Relaxed structures: Zn2Al

In Zn2Al, every Zn atom was replaced by Li, Cu or Cd. Each began in the structure of Zn2Al, and the atoms and the lattice relaxed within its symmetry.

Zn2Al (Cmmm), relaxed in vdW-DF-cx (VASP):
{"group": "Cmmm", "cell": {"a": 3.915, "b": 11.834, "c": 3.93}, "sites": [["Al", "4j", 0, 0.1643, 0.5], ["Zn", "2a", 0, 0, 0], ["Zn", "2c", 0, 0.5, 0.5], ["Zn", "4i", 0, 0.3346, 0]]}

Zn2Al (Cmmm), relaxed in SG4 (VASP):
{"group": "Cmmm", "cell": {"a": 3.901, "b": 11.785, "c": 3.913}, "sites": [["Al", "4j", 0, 0.1642, 0.5], ["Zn", "2a", 0, 0, 0], ["Zn", "2c", 0, 0.5, 0.5], ["Zn", "4i", 0, 0.3346, 0]]}

Zn2Al (Cmmm), relaxed in r2SCAN+rVV10 (our DFT code):
{"group": "Cmmm", "cell": {"a": 3.89, "b": 11.751, "c": 3.901}, "sites": [["Al", "4j", 0, 0.1643, 0.5], ["Zn", "2a", 0, 0, 0], ["Zn", "2c", 0, 0.5, 0.5], ["Zn", "4i", 0, 0.3343, 0]]}

Zn2Al (Cmmm), relaxed in HISS (our DFT code):
{"group": "Cmmm", "cell": {"a": 3.976, "b": 11.886, "c": 3.944}, "sites": [["Al", "4j", 0, 0.1659, 0.5], ["Zn", "2a", 0, 0, 0], ["Zn", "2c", 0, 0.5, 0.5], ["Zn", "4i", 0, 0.3341, 0]]}

Zn2Al (Cmmm), relaxed in vdW-DF-C09 (SIESTA):
{"group": "Cmmm", "cell": {"a": 3.88, "b": 11.711, "c": 3.899}, "sites": [["Al", "4j", 0, 0.1639, 0.5], ["Zn", "2a", 0, 0, 0], ["Zn", "2c", 0, 0.5, 0.5], ["Zn", "4i", 0, 0.3356, 0]]}

Li2Al (Cmmm), relaxed in r2SCAN (our DFT code):
{"group": "Cmmm", "cell": {"a": 4.475, "b": 9.482, "c": 4.626}, "sites": [["Al", "4j", 0, 0.1687, 0.5], ["Li", "2a", 0, 0, 0], ["Li", "2c", 0, 0.5, 0.5], ["Li", "4i", 0, 0.3246, 0]]}

Li2Al (Cmmm), relaxed in PBEsol (our DFT code):
{"group": "Cmmm", "cell": {"a": 4.457, "b": 9.411, "c": 4.589}, "sites": [["Al", "4j", 0, 0.1669, 0.5], ["Li", "2a", 0, 0, 0], ["Li", "2c", 0, 0.5, 0.5], ["Li", "4i", 0, 0.3254, 0]]}

Li2Al (Cmmm), relaxed in SG4 (VASP):
{"group": "Cmmm", "cell": {"a": 4.459, "b": 9.389, "c": 4.593}, "sites": [["Al", "4j", 0, 0.1667, 0.5], ["Li", "2a", 0, 0, 0], ["Li", "2c", 0, 0.5, 0.5], ["Li", "4i", 0, 0.3257, 0]]}

Li2Al (Cmmm), relaxed in r2SCAN+rVV10 (our DFT code):
{"group": "Cmmm", "cell": {"a": 4.471, "b": 9.46, "c": 4.618}, "sites": [["Al", "4j", 0, 0.1684, 0.5], ["Li", "2a", 0, 0, 0], ["Li", "2c", 0, 0.5, 0.5], ["Li", "4i", 0, 0.3248, 0]]}

Li2Al (Cmmm), relaxed in HISS (our DFT code):
{"group": "Cmmm", "cell": {"a": 4.477, "b": 9.472, "c": 4.633}, "sites": [["Al", "4j", 0, 0.1694, 0.5], ["Li", "2a", 0, 0, 0], ["Li", "2c", 0, 0.5, 0.5], ["Li", "4i", 0, 0.3239, 0]]}

Li2Al (Cmmm), relaxed in HSE06 (our DFT code):
{"group": "Cmmm", "cell": {"a": 4.472, "b": 9.461, "c": 4.614}, "sites": [["Al", "4j", 0, 0.1685, 0.5], ["Li", "2a", 0, 0, 0], ["Li", "2c", 0, 0.5, 0.5], ["Li", "4i", 0, 0.3243, 0]]}

Li2Al (Cmmm), relaxed in vdW-DF-C09 (SIESTA):
{"group": "Cmmm", "cell": {"a": 4.493, "b": 9.563, "c": 4.624}, "sites": [["Al", "4j", 0, 0.168, 0.5], ["Li", "2a", 0, 0, 0], ["Li", "2c", 0, 0.5, 0.5], ["Li", "4i", 0, 0.3269, 0]]}

Cu2Al (Cmmm), relaxed in r2SCAN (our DFT code):
{"group": "Cmmm", "cell": {"a": 3.82, "b": 11.499, "c": 3.376}, "sites": [["Al", "4j", 0, 0.161, 0.5], ["Cu", "2a", 0, 0, 0], ["Cu", "2c", 0, 0.5, 0.5], ["Cu", "4i", 0, 0.3315, 0]]}

Cu2Al (Cmmm), relaxed in PBEsol (our DFT code):
{"group": "Cmmm", "cell": {"a": 3.797, "b": 11.442, "c": 3.392}, "sites": [["Al", "4j", 0, 0.1605, 0.5], ["Cu", "2a", 0, 0, 0], ["Cu", "2c", 0, 0.5, 0.5], ["Cu", "4i", 0, 0.3315, 0]]}

Cu2Al (Cmmm), relaxed in SG4 (VASP):
{"group": "Cmmm", "cell": {"a": 3.809, "b": 11.473, "c": 3.39}, "sites": [["Al", "4j", 0, 0.1607, 0.5], ["Cu", "2a", 0, 0, 0], ["Cu", "2c", 0, 0.5, 0.5], ["Cu", "4i", 0, 0.3317, 0]]}

Cu2Al (Cmmm), relaxed in r2SCAN+rVV10 (our DFT code):
{"group": "Cmmm", "cell": {"a": 3.808, "b": 11.457, "c": 3.369}, "sites": [["Al", "4j", 0, 0.161, 0.5], ["Cu", "2a", 0, 0, 0], ["Cu", "2c", 0, 0.5, 0.5], ["Cu", "4i", 0, 0.3317, 0]]}

Cu2Al (Cmmm), relaxed in HISS (our DFT code) (doubtful: it relaxed to a cell whose proportions differ from the given one's by over 8%):
{"group": "Cmmm", "cell": {"a": 3.951, "b": 11.942, "c": 3.209}, "sites": [["Al", "4j", 0, 0.1614, 0.5], ["Cu", "2a", 0, 0, 0], ["Cu", "2c", 0, 0.5, 0.5], ["Cu", "4i", 0, 0.33, 0]]}

Cu2Al (Cmmm), relaxed in HSE06 (our DFT code) (doubtful: it relaxed to a cell whose proportions differ from the given one's by over 8%):
{"group": "Cmmm", "cell": {"a": 3.954, "b": 11.949, "c": 3.23}, "sites": [["Al", "4j", 0, 0.1613, 0.5], ["Cu", "2a", 0, 0, 0], ["Cu", "2c", 0, 0.5, 0.5], ["Cu", "4i", 0, 0.3301, 0]]}

Cu2Al (Cmmm), relaxed in vdW-DF-C09 (SIESTA):
{"group": "Cmmm", "cell": {"a": 3.832, "b": 11.53, "c": 3.372}, "sites": [["Al", "4j", 0, 0.1615, 0.5], ["Cu", "2a", 0, 0, 0], ["Cu", "2c", 0, 0.5, 0.5], ["Cu", "4i", 0, 0.3332, 0]]}

Cd2Al (Cmmm), relaxed in PBEsol (our DFT code):
{"group": "Cmmm", "cell": {"a": 4.267, "b": 12.883, "c": 4.314}, "sites": [["Al", "4j", 0, 0.1708, 0.5], ["Cd", "2a", 0, 0, 0], ["Cd", "2c", 0, 0.5, 0.5], ["Cd", "4i", 0, 0.3322, 0]]}

Cd2Al (Cmmm), relaxed in vdW-DF-cx (VASP):
{"group": "Cmmm", "cell": {"a": 4.282, "b": 12.936, "c": 4.335}, "sites": [["Al", "4j", 0, 0.1713, 0.5], ["Cd", "2a", 0, 0, 0], ["Cd", "2c", 0, 0.5, 0.5], ["Cd", "4i", 0, 0.3325, 0]]}

Cd2Al (Cmmm), relaxed in SG4 (VASP):
{"group": "Cmmm", "cell": {"a": 4.271, "b": 12.893, "c": 4.32}, "sites": [["Al", "4j", 0, 0.1709, 0.5], ["Cd", "2a", 0, 0, 0], ["Cd", "2c", 0, 0.5, 0.5], ["Cd", "4i", 0, 0.3322, 0]]}

Cd2Al (Cmmm), relaxed in r2SCAN+rVV10 (our DFT code):
{"group": "Cmmm", "cell": {"a": 4.269, "b": 12.892, "c": 4.337}, "sites": [["Al", "4j", 0, 0.1724, 0.5], ["Cd", "2a", 0, 0, 0], ["Cd", "2c", 0, 0.5, 0.5], ["Cd", "4i", 0, 0.3325, 0]]}

Cd2Al (Cmmm), relaxed in HISS (our DFT code):
{"group": "Cmmm", "cell": {"a": 4.306, "b": 13.038, "c": 4.369}, "sites": [["Al", "4j", 0, 0.1735, 0.5], ["Cd", "2a", 0, 0, 0], ["Cd", "2c", 0, 0.5, 0.5], ["Cd", "4i", 0, 0.3325, 0]]}

Cd2Al (Cmmm), relaxed in HSE06 (our DFT code):
{"group": "Cmmm", "cell": {"a": 4.318, "b": 13.105, "c": 4.384}, "sites": [["Al", "4j", 0, 0.1736, 0.5], ["Cd", "2a", 0, 0, 0], ["Cd", "2c", 0, 0.5, 0.5], ["Cd", "4i", 0, 0.3325, 0]]}

Cd2Al (Cmmm), relaxed in vdW-DF-C09 (SIESTA):
{"group": "Cmmm", "cell": {"a": 4.274, "b": 12.895, "c": 4.319}, "sites": [["Al", "4j", 0, 0.1696, 0.5], ["Cd", "2a", 0, 0, 0], ["Cd", "2c", 0, 0.5, 0.5], ["Cd", "4i", 0, 0.3326, 0]]}

Cd2Al (Cmmm), held on the lattice of Zn2Al, relaxed in r2SCAN (our DFT code):
{"group": "Cmmm", "cell": {"a": 3.905, "b": 11.789, "c": 3.916}, "sites": [["Al", "4j", 0, 0.17, 0.5], ["Cd", "2a", 0, 0, 0], ["Cd", "2c", 0, 0.5, 0.5], ["Cd", "4i", 0, 0.3313, 0]]}

Cd2Al (Cmmm), held on the lattice of Zn2Al, relaxed in PBEsol (our DFT code):
{"group": "Cmmm", "cell": {"a": 3.897, "b": 11.773, "c": 3.908}, "sites": [["Al", "4j", 0, 0.1693, 0.5], ["Cd", "2a", 0, 0, 0], ["Cd", "2c", 0, 0.5, 0.5], ["Cd", "4i", 0, 0.3313, 0]]}

Cd2Al (Cmmm), held on the lattice of Zn2Al, relaxed in SG4 (VASP):
{"group": "Cmmm", "cell": {"a": 3.901, "b": 11.785, "c": 3.914}, "sites": [["Al", "4j", 0, 0.1694, 0.5], ["Cd", "2a", 0, 0, 0], ["Cd", "2c", 0, 0.5, 0.5], ["Cd", "4i", 0, 0.3312, 0]]}

Cd2Al (Cmmm), held on the lattice of Zn2Al, relaxed in r2SCAN+rVV10 (our DFT code):
{"group": "Cmmm", "cell": {"a": 3.89, "b": 11.752, "c": 3.901}, "sites": [["Al", "4j", 0, 0.1699, 0.5], ["Cd", "2a", 0, 0, 0], ["Cd", "2c", 0, 0.5, 0.5], ["Cd", "4i", 0, 0.3313, 0]]}

Cd2Al (Cmmm), held on the lattice of Zn2Al, relaxed in HISS (our DFT code):
{"group": "Cmmm", "cell": {"a": 3.977, "b": 11.88, "c": 3.945}, "sites": [["Al", "4j", 0, 0.1704, 0.5], ["Cd", "2a", 0, 0, 0], ["Cd", "2c", 0, 0.5, 0.5], ["Cd", "4i", 0, 0.3314, 0]]}

Cd2Al (Cmmm), held on the lattice of Zn2Al, relaxed in HSE06 (our DFT code):
{"group": "Cmmm", "cell": {"a": 3.996, "b": 11.941, "c": 3.961}, "sites": [["Al", "4j", 0, 0.1702, 0.5], ["Cd", "2a", 0, 0, 0], ["Cd", "2c", 0, 0.5, 0.5], ["Cd", "4i", 0, 0.3313, 0]]}

Cd2Al (Cmmm), held on the lattice of Zn2Al, relaxed in vdW-DF-C09 (SIESTA):
{"group": "Cmmm", "cell": {"a": 3.88, "b": 11.735, "c": 3.898}, "sites": [["Al", "4j", 0, 0.1693, 0.5], ["Cd", "2a", 0, 0, 0], ["Cd", "2c", 0, 0.5, 0.5], ["Cd", "4i", 0, 0.3315, 0]]}
